Crystal record: Ru2RhAl4 (R-3m)

Ru2RhAl4 was modelled from Ir2RhAl4 (R-3m) by replacing Ir by Ru.

How was it computed?
r2SCAN: meta-GGA DFT (our DFT code), gave the structure
HSE06: hybrid DFT (our DFT code), relaxed for itself
PBEsol: plane-wave DFT (our DFT code), relaxed for itself
PET-OMat-S: machine-learned potential, relaxed for itself

Computing times, on virtual CPUs of a shared AMD EPYC server
Method | k-points | One run
r2SCAN (our DFT code) | 10×10×10 | 50 s on 1 CPU
r2SCAN (VASP) | 10×10×10 | not given
PBEsol (our DFT code) | 10×10×10 | 35 s on 1 CPU
r2SCAN (our DFT code, second run) | 10×10×10 | 33 s on 1 CPU
HSE06 (our DFT code) | 8×8×8 | 28 s on 6 CPUs
PET-OMat-S | n/a | 1 s on 1 CPU
One run is the wall time to compute the 7-atom cell from scratch, at fixed geometry with those k-points, plus any analysis of its bands, orbitals and charges, which differs between methods.

HSE06 tends to make a metal's bands too wide and its moments too large, so a GGA is often nearer to measurement. The density of states is a broadened average over interpolated bands, and can be 20% or more from the value at the Fermi level itself.

Where are the atoms?
data_Ru2RhAl4
_symmetry_space_group_name_H-M 'R-3m'
_symmetry_Int_Tables_number 166
_cell_length_a 4.2
_cell_length_b 4.2
_cell_length_c 20.142
_cell_angle_alpha 90
_cell_angle_beta 90
_cell_angle_gamma 120
loop_
_atom_site_label
_atom_site_fract_x
_atom_site_fract_y
_atom_site_fract_z
Al1 0 0 0.1273
Al2 0 0 0.3791
Rh1 0 0 0
Ru1 0 0 0.2503

What is known of its stability?
At 0 K, PET-OMat-S finds no imaginary vibration in a supercell of 28 atoms.

What does the calculation predict?
Property | Method and value
Formation energy (eV/atom) | r2SCAN gives −0.676, HSE06 gives −0.789, PBEsol gives −0.600, PET-OMat-S gives −0.608
Volume per atom (Å³) | r2SCAN gives 14.65, HSE06 gives 14.49, PBEsol gives 14.56, PET-OMat-S gives 14.99
Bulk modulus (GPa) | PBEsol gives 172, PET-OMat-S gives 159
Density of states at E_F (states/eV per atom) | r2SCAN gives 0.39, HSE06 gives 0.24, PBEsol gives 0.41
Shear modulus (GPa) | PBEsol gives 67, PET-OMat-S gives 48
Debye temperature from elasticity (K) | PBEsol gives 431, PET-OMat-S gives 368

It has no band gap in r2SCAN. It has none in HSE06 either.